Relaxed structures: Mg2C3

In Mg2C3, one Mg atom in 16 was replaced by Mn, Fe or Cd. All runs used one cell of 40 atoms, in which the atoms and the lattice relaxed.

Mg2C3 (Pnnm), relaxed in r2SCAN-L (VASP):
{"group": "Pnnm", "cell": {"a": 5.254, "b": 6.372, "c": 3.691}, "sites": [["C", "2a", 0, 0, 0], ["C", "4g", 0.2081, 0.1179, 0], ["Mg", "4g", 0.1083, 0.2919, 0.5]]}

Mn substituting for Mg in Mg2C3 (Pnnm), 1 in 16, spin-polarized, relaxed in HSE06 (our DFT code):
40
Lattice="-5.2643 6.4013 0 -5.268 -6.4043 0 5.2661 0.0015 7.43" pbc="T T T"
Mg -7.341 -1.342 0
Mg -2.077 -1.345 0
C -4.185 -0.757 0
C -9.451 -0.741 0
C -5.268 -0.007 0
C -0.008 0.01 0
C -6.35 0.748 0
C -1.107 0.739 0
Mn -8.429 1.308 0
Mg -3.207 1.336 0
C -3.71 -3.957 1.844
Mg -0.555 1.86 1.846
C -2.629 -3.198 1.855
C -6.815 -2.458 1.856
C -1.547 -2.445 1.864
Mg -4.704 -1.87 1.859
Mg -5.835 1.868 1.86
C -3.722 2.454 1.859
C -2.634 3.2 1.858
Mg -4.702 4.542 1.859
Mg -3.197 -5.065 3.713
Mg -2.07 -1.333 3.719
C -4.18 -0.749 3.713
C 1.086 -0.747 3.717
C -5.265 0.001 3.715
C 0.001 0.003 3.715
C -6.349 0.751 3.718
C -1.083 0.752 3.712
Mg -3.195 1.338 3.717
Mg -2.068 5.07 3.711
Mg -0.557 -4.543 5.584
C -2.636 -3.203 5.572
C -1.549 -2.456 5.574
Mg -4.704 -1.861 5.571
Mg 0.562 -1.869 5.571
Mg -0.569 1.869 5.57
C -3.708 2.446 5.586
C 1.545 2.455 5.571
C -2.627 3.205 5.575
C -1.546 3.958 5.566

Mn substituting for Mg in Mg2C3 (Pnnm), 1 in 16, spin-polarized, relaxed in PBEsol (our DFT code):
40
Lattice="-5.2559 6.3884 0 -5.2628 -6.3941 0 5.2593 0.0028 7.3817" pbc="T T T"
C -5.265 -6.354 0
Mg -7.321 -1.34 0
Mg -2.084 -1.332 0
C -9.408 -0.699 0
C -4.192 -0.747 0
C -5.288 0.005 0
C -1.134 0.734 0
C -6.389 0.752 0
Mn -8.397 1.262 0
Mg -3.221 1.339 0
C -3.694 -3.988 1.772
C -2.621 -3.2 1.812
C -6.791 -2.46 1.843
C -1.541 -2.428 1.847
Mg -4.682 -1.88 1.844
Mg -0.553 1.85 1.82
Mg -5.848 1.869 1.848
C -2.631 3.193 1.848
Mg -4.688 4.543 1.839
C -3.733 2.451 1.856
Mg -3.202 -5.057 3.673
Mg -2.056 -1.329 3.697
C -4.163 -0.757 3.686
C 1.096 -0.754 3.695
C -5.255 -0.001 3.69
C 0.004 0.002 3.692
C -6.347 0.755 3.697
C -1.088 0.757 3.685
Mg -3.198 1.334 3.709
Mg -2.053 5.062 3.685
C -2.634 -3.199 5.534
C -1.532 -2.458 5.539
Mg 0.578 -1.877 5.538
Mg -4.692 -1.848 5.543
Mg -0.588 1.871 5.534
C 1.526 2.454 5.526
C -1.538 3.963 5.535
Mg -0.556 -4.541 5.562
C -3.69 2.403 5.61
C -2.618 3.191 5.569

Mn substituting for Mg in Mg2C3 (Pnnm), 1 in 16, spin-polarized, relaxed in r2SCAN (our DFT code):
40
Lattice="-5.2594 6.4004 0 -5.2644 -6.4043 0 5.2619 0.002 7.4173" pbc="T T T"
C -5.272 -6.384 0
Mg -7.328 -1.341 0
Mg -2.074 -1.343 0
C -4.183 -0.756 0
C -9.433 -0.73 0
C -5.272 -0.004 0
C -1.119 0.737 0
C -6.359 0.751 0
Mn -8.416 1.292 0
Mg -3.215 1.338 0
C -3.706 -3.968 1.822
C -2.626 -3.2 1.843
Mg -0.558 1.857 1.837
C -6.803 -2.46 1.852
C -1.543 -2.441 1.859
Mg -4.691 -1.874 1.855
Mg -5.841 1.869 1.858
C -3.726 2.454 1.859
C -2.632 3.199 1.855
Mg -4.692 4.545 1.854
Mg -3.201 -5.065 3.702
Mg -2.061 -1.333 3.714
C -4.171 -0.752 3.705
C 1.091 -0.75 3.712
C -5.26 0.001 3.708
C 0.002 0.003 3.709
C -6.348 0.752 3.713
C -1.086 0.754 3.704
Mg -3.199 1.338 3.715
Mg -2.058 5.069 3.704
Mg -0.561 -4.546 5.58
C -2.635 -3.203 5.562
C -1.541 -2.458 5.565
Mg -4.694 -1.857 5.563
Mg 0.571 -1.872 5.562
Mg -0.579 1.871 5.56
C -3.703 2.434 5.595
C 1.536 2.456 5.558
C -2.623 3.202 5.574
C -1.54 3.962 5.558

Mn substituting for Mg in Mg2C3 (Pnnm), 1 in 16, spin-polarized, relaxed in r2SCAN+rVV10 (our DFT code):
40
Lattice="-5.256 6.3852 0 -5.2607 -6.389 0 5.2583 0.0019 7.3927" pbc="T T T"
C -5.268 -6.368 0
Mg -7.323 -1.338 0
Mg -2.073 -1.34 0
C -4.178 -0.753 0
C -9.424 -0.726 0
C -5.269 -0.004 0
C -6.358 0.749 0
C -1.121 0.734 0
Mn -8.411 1.288 0
Mg -3.214 1.335 0
C -3.706 -3.959 1.815
C -2.624 -3.193 1.836
C -6.795 -2.455 1.846
Mg -4.687 -1.87 1.849
Mg -0.558 1.852 1.831
C -2.63 3.192 1.849
Mg -4.688 4.535 1.848
C -1.539 -2.435 1.853
Mg -5.838 1.864 1.851
C -3.726 2.449 1.853
Mg -3.199 -5.052 3.689
Mg -2.059 -1.33 3.701
C -4.165 -0.749 3.693
C 1.093 -0.747 3.699
C -5.256 0.001 3.696
C 0.002 0.003 3.696
C -6.346 0.75 3.701
C -1.088 0.752 3.692
Mg -3.197 1.335 3.704
Mg -2.056 5.057 3.691
C -2.633 -3.195 5.544
C -1.537 -2.453 5.547
Mg -4.691 -1.852 5.545
Mg 0.571 -1.868 5.544
Mg -0.58 1.866 5.541
C 1.532 2.451 5.54
C -1.537 3.952 5.54
Mg -0.56 -4.535 5.562
C -3.703 2.428 5.578
C -2.622 3.194 5.557

Fe substituting for Mg in Mg2C3 (Pnnm), 1 in 16, spin-polarized, relaxed in HSE06 (our DFT code):
40
Lattice="-5.2527 6.3855 0 -5.266 -6.3961 0 5.2594 0.0053 7.418" pbc="T T T"
C -5.272 -6.365 0
Mg -7.345 -1.303 0
Mg -2.087 -1.322 0
C -9.438 -0.732 0
C -4.192 -0.741 0
C -5.286 0.003 0
C -1.117 0.741 0
C -6.364 0.759 0
Fe -8.437 1.303 0
Mg -3.211 1.338 0
C -3.686 -3.99 1.799
C -2.619 -3.206 1.831
C -6.804 -2.458 1.846
Mg -4.694 -1.876 1.841
Mg -0.552 1.852 1.832
C -1.552 -2.439 1.855
Mg -5.827 1.856 1.855
C -3.716 2.451 1.866
C -2.626 3.194 1.856
Mg -4.689 4.534 1.85
Mg -3.195 -5.064 3.702
Mg -2.064 -1.338 3.717
C -4.171 -0.762 3.701
C 1.088 -0.757 3.717
C -5.254 -0.009 3.708
C 0.006 -0.004 3.71
C -6.336 0.743 3.716
C -1.077 0.748 3.702
Mg -3.188 1.327 3.716
Mg -2.057 5.053 3.701
Mg -0.559 -4.539 5.586
C -2.633 -3.197 5.562
C -1.545 -2.453 5.572
Mg -4.695 -1.857 5.568
Mg 0.566 -1.871 5.577
Mg -0.568 1.861 5.563
C -3.679 2.401 5.619
C 1.543 2.456 5.552
C -2.613 3.185 5.587
C -1.545 3.952 5.563

Fe substituting for Mg in Mg2C3 (Pnnm), 1 in 16, spin-polarized, relaxed in PBEsol (our DFT code):
40
Lattice="-5.2315 6.3906 0 -5.2482 -6.404 0 5.2399 0.0067 7.3592" pbc="T T T"
C -5.215 -6.321 0
Mg -7.305 -1.317 0
Mg -2.079 -1.293 0
C -9.364 -0.712 0
C -4.196 -0.715 0
C -5.313 0.021 0
C -1.124 0.746 0
C -6.422 0.757 0
Fe -8.419 1.233 0
Mg -3.209 1.346 0
C -3.658 -4.032 1.72
C -2.606 -3.214 1.781
C -6.763 -2.469 1.836
C -1.542 -2.425 1.829
Mg -4.659 -1.888 1.82
Mg -5.832 1.862 1.832
Mg -0.548 1.852 1.806
C -2.616 3.192 1.848
Mg -4.66 4.54 1.825
C -3.718 2.45 1.862
Mg -3.194 -5.073 3.654
Mg -2.041 -1.336 3.687
C -4.144 -0.774 3.671
C 1.096 -0.767 3.688
C -5.23 -0.011 3.676
C 0.01 -0.004 3.683
C -6.317 0.751 3.685
C -1.077 0.757 3.674
Mg -3.186 1.324 3.705
Mg -2.033 5.061 3.673
C -2.624 -3.205 5.511
C -1.523 -2.463 5.523
Mg -4.668 -1.857 5.534
Mg 0.581 -1.881 5.54
Mg -0.592 1.869 5.528
C 1.522 2.457 5.497
C -1.534 3.972 5.53
Mg -0.556 -4.545 5.553
C -3.65 2.365 5.64
C -2.598 3.183 5.578

Fe substituting for Mg in Mg2C3 (Pnnm), 1 in 16, spin-polarized, relaxed in r2SCAN (our DFT code):
40
Lattice="-5.2431 6.3928 0 -5.2579 -6.4047 0 5.2505 0.0059 7.3945" pbc="T T T"
C -5.247 -6.354 0
Mg -7.326 -1.302 0
Mg -2.077 -1.309 0
C -9.41 -0.733 0
C -4.187 -0.732 0
C -5.292 0.009 0
C -1.119 0.743 0
C -6.381 0.76 0
Fe -8.437 1.283 0
Mg -3.212 1.342 0
C -3.677 -4.008 1.766
C -2.613 -3.212 1.809
C -6.786 -2.463 1.842
C -1.546 -2.437 1.845
Mg -4.677 -1.88 1.83
Mg -5.831 1.859 1.848
Mg -0.557 1.854 1.823
Mg -4.672 4.539 1.841
C -3.716 2.453 1.867
C -2.621 3.197 1.854
Mg -3.197 -5.073 3.682
Mg -2.051 -1.339 3.705
C -4.158 -0.768 3.689
C 1.092 -0.762 3.706
C -5.243 -0.011 3.695
C 0.007 -0.005 3.699
C -6.329 0.745 3.704
C -1.078 0.751 3.691
Mg -3.19 1.325 3.713
Mg -2.044 5.06 3.69
C -2.628 -3.202 5.541
Mg -0.581 1.865 5.547
C 1.534 2.459 5.527
C -1.539 3.962 5.549
Mg -0.565 -4.545 5.572
C -1.535 -2.457 5.553
Mg -4.679 -1.86 5.553
Mg 0.574 -1.874 5.564
C -3.669 2.391 5.629
C -2.606 3.187 5.585

Fe substituting for Mg in Mg2C3 (Pnnm), 1 in 16, spin-polarized, relaxed in r2SCAN+rVV10 (our DFT code):
40
Lattice="-5.2385 6.3773 0 -5.2544 -6.3901 0 5.2464 0.0064 7.3719" pbc="T T T"
C -5.244 -6.34 0
Mg -7.32 -1.301 0
Mg -2.076 -1.307 0
C -9.4 -0.732 0
C -4.183 -0.729 0
C -5.289 0.008 0
C -1.121 0.74 0
C -6.381 0.756 0
Fe -8.432 1.278 0
Mg -3.21 1.338 0
C -3.677 -3.998 1.759
C -2.611 -3.205 1.803
C -6.778 -2.459 1.836
C -1.542 -2.432 1.839
Mg -4.673 -1.877 1.825
Mg -0.557 1.849 1.815
Mg -5.825 1.853 1.839
C -2.619 3.189 1.848
Mg -4.668 4.528 1.836
C -3.715 2.447 1.861
Mg -3.196 -5.06 3.67
Mg -2.049 -1.335 3.694
C -4.153 -0.765 3.678
C 1.094 -0.759 3.694
C -5.239 -0.011 3.684
C 0.007 -0.004 3.688
C -6.326 0.743 3.692
C -1.079 0.75 3.68
Mg -3.188 1.323 3.702
Mg -2.041 5.048 3.678
C -2.627 -3.195 5.524
C -1.532 -2.453 5.536
Mg -4.676 -1.856 5.536
Mg 0.574 -1.87 5.547
Mg -0.579 1.86 5.533
C 1.531 2.453 5.511
C -1.534 3.952 5.533
Mg -0.565 -4.535 5.557
C -3.669 2.386 5.613
C -2.603 3.179 5.569

Cd substituting for Mg in Mg2C3 (Pnnm), 1 in 16, relaxed in HSE06 (our DFT code):
40
Lattice="-5.2872 6.4179 0 -5.2967 -6.4256 0 5.292 0.0038 7.4569" pbc="T T T"
Mg -7.391 -1.351 0
Mg -2.08 -1.375 0
C -9.561 -0.817 0
C -4.18 -0.807 0
C -5.248 -0.038 0
C -0.049 -0.028 0
C -1.124 0.732 0
C -6.288 0.768 0
Cd -8.478 1.325 0
Mg -3.228 1.321 0
C -3.747 -3.925 1.926
C -2.644 -3.193 1.91
C -6.86 -2.456 1.858
C -1.55 -2.463 1.893
Mg -4.743 -1.868 1.873
Mg -5.839 1.872 1.877
Mg -0.565 1.873 1.859
C -3.726 2.457 1.86
C -2.645 3.212 1.86
Mg -4.726 4.541 1.885
Mg -3.208 -5.08 3.745
Mg -2.088 -1.331 3.739
C -4.202 -0.739 3.727
C 1.089 -0.735 3.73
C -5.293 0.004 3.731
C -0.001 0.008 3.726
C -6.382 0.748 3.732
C -1.09 0.752 3.725
Mg -3.203 1.342 3.711
Mg -2.083 5.091 3.718
C -3.742 2.497 5.531
C -2.639 3.229 5.547
Mg -0.57 -4.549 5.598
C -2.65 -3.21 5.596
C -1.568 -2.452 5.599
Mg -4.73 -1.881 5.572
Mg 0.549 -1.864 5.584
Mg -0.547 1.876 5.58
C 1.566 2.461 5.596
C -1.545 3.959 5.564

Cd substituting for Mg in Mg2C3 (Pnnm), 1 in 16, relaxed in PBEsol (our DFT code):
40
Lattice="-5.2844 6.4108 0 -5.2968 -6.4208 0 5.2906 0.005 7.4286" pbc="T T T"
Mg -2.077 -1.374 0
Mg -7.381 -1.346 0
C -9.549 -0.815 0
C -4.177 -0.811 0
C -5.254 -0.037 0
C -0.052 -0.024 0
C -1.14 0.732 0
C -6.297 0.78 0
Cd -8.475 1.306 0
Mg -3.241 1.318 0
Mg -0.57 1.87 1.845
C -3.748 -3.937 1.903
C -2.642 -3.192 1.897
C -6.85 -2.451 1.85
C -1.542 -2.453 1.887
Mg -4.732 -1.872 1.864
Mg -5.848 1.874 1.873
C -3.734 2.451 1.856
C -2.643 3.209 1.854
Mg -4.715 4.536 1.879
Mg -3.216 -5.078 3.729
Mg -2.078 -1.327 3.726
C -4.192 -0.745 3.711
C 1.099 -0.74 3.718
C -5.29 0.003 3.716
C 0.001 0.008 3.712
C -6.388 0.752 3.72
C -1.097 0.757 3.709
Mg -3.21 1.338 3.7
Mg -2.072 5.088 3.703
C -3.742 2.479 5.526
C -2.636 3.224 5.531
C -1.536 3.963 5.542
Mg -0.577 -4.546 5.583
C -2.65 -3.207 5.574
C -1.559 -2.446 5.579
Mg -4.721 -1.88 5.55
Mg 0.558 -1.867 5.565
Mg -0.557 1.879 5.556
C 1.557 2.456 5.573

Cd substituting for Mg in Mg2C3 (Pnnm), 1 in 16, relaxed in r2SCAN (our DFT code):
40
Lattice="-5.2855 6.4215 0 -5.2949 -6.4291 0 5.2902 0.0038 7.4522" pbc="T T T"
Mg -2.071 -1.377 0
Mg -7.383 -1.348 0
C -9.556 -0.822 0
C -4.173 -0.81 0
C -5.245 -0.04 0
C -0.05 -0.029 0
C -1.129 0.734 0
C -6.285 0.773 0
Cd -8.48 1.325 0
Mg -3.235 1.321 0
C -3.751 -3.927 1.926
C -2.643 -3.194 1.91
C -6.854 -2.455 1.857
C -1.545 -2.463 1.892
Mg -4.735 -1.868 1.871
Mg -5.844 1.874 1.877
Mg -0.572 1.874 1.857
C -3.729 2.457 1.86
C -2.644 3.214 1.86
Mg -4.717 4.542 1.885
Mg -3.214 -5.084 3.743
Mg -2.081 -1.332 3.736
C -4.196 -0.74 3.724
C 1.094 -0.737 3.728
C -5.291 0.005 3.728
C -0.001 0.008 3.724
C -6.385 0.75 3.73
C -1.095 0.754 3.722
Mg -3.209 1.341 3.709
Mg -2.076 5.094 3.716
C -3.746 2.498 5.526
C -2.639 3.231 5.542
Mg -0.577 -4.551 5.595
C -2.649 -3.211 5.593
C -1.564 -2.451 5.596
Mg -4.722 -1.883 5.567
Mg 0.555 -1.864 5.581
Mg -0.554 1.877 5.575
C 1.561 2.461 5.593
C -1.54 3.962 5.56

Cd substituting for Mg in Mg2C3 (Pnnm), 1 in 16, relaxed in r2SCAN-L (VASP):
40
Lattice="-5.2795 6.3963 0 -5.2872 -6.4024 0 5.2833 0.0031 7.4071" pbc="T T T"
Mg -2.061 -1.37 0
Mg -7.374 -1.337 0
C -9.545 -0.834 0
C -4.154 -0.816 0
C -5.23 -0.045 0
C -0.051 -0.035 0
C -1.129 0.737 0
C -6.27 0.772 0
Cd -8.473 1.326 0
Mg -3.23 1.312 0
C -6.839 -2.44 1.844
Mg -0.573 1.873 1.847
C -3.73 2.444 1.845
C -2.641 3.202 1.847
C -3.757 -3.906 1.935
C -2.641 -3.179 1.91
C -1.536 -2.451 1.884
Mg -4.731 -1.863 1.863
Mg -5.835 1.87 1.87
Mg -4.713 4.519 1.879
Mg -3.208 -5.069 3.73
Mg -2.08 -1.322 3.717
C -4.185 -0.738 3.702
C 1.098 -0.735 3.706
C -5.285 0.006 3.707
C -0.002 0.009 3.7
C -6.384 0.75 3.709
C -1.101 0.753 3.698
Mg -3.204 1.331 3.677
Mg -2.076 5.077 3.69
Mg -4.717 -1.88 5.528
Mg 0.553 -1.86 5.544
Mg -0.551 1.873 5.538
C -3.753 2.493 5.472
C -2.637 3.221 5.497
C -1.532 3.949 5.523
Mg -0.577 -4.527 5.56
C -2.645 -3.197 5.56
C -1.556 -2.437 5.563
C 1.553 2.447 5.562

Cd substituting for Mg in Mg2C3 (Pnnm), 1 in 16, relaxed in r2SCAN+rVV10 (our DFT code):
40
Lattice="-5.2821 6.405 0 -5.2915 -6.4125 0 5.2868 0.0038 7.4272" pbc="T T T"
Mg -2.069 -1.374 0
Mg -7.378 -1.344 0
C -9.546 -0.819 0
C -4.167 -0.807 0
C -5.242 -0.04 0
C -0.05 -0.029 0
C -1.13 0.731 0
C -6.285 0.77 0
Cd -8.475 1.321 0
Mg -3.233 1.318 0
Mg -0.572 1.869 1.85
C -3.751 -3.917 1.919
C -2.642 -3.186 1.904
C -1.541 -2.458 1.886
C -6.847 -2.449 1.85
Mg -4.732 -1.862 1.865
Mg -5.841 1.869 1.871
C -3.729 2.451 1.853
C -2.642 3.206 1.853
Mg -4.714 4.531 1.879
Mg -3.212 -5.07 3.731
Mg -2.079 -1.328 3.724
C -4.191 -0.737 3.712
C 1.096 -0.734 3.715
C -5.288 0.005 3.716
C -0.001 0.009 3.711
C -6.384 0.748 3.718
C -1.097 0.751 3.71
Mg -3.207 1.338 3.696
Mg -2.074 5.08 3.704
Mg -4.719 -1.878 5.548
C -3.746 2.492 5.508
C -2.637 3.223 5.523
C -1.536 3.951 5.541
Mg -0.576 -4.54 5.577
C -2.647 -3.203 5.574
C -1.56 -2.446 5.577
Mg 0.555 -1.858 5.562
Mg -0.554 1.872 5.556
C 1.558 2.455 5.574
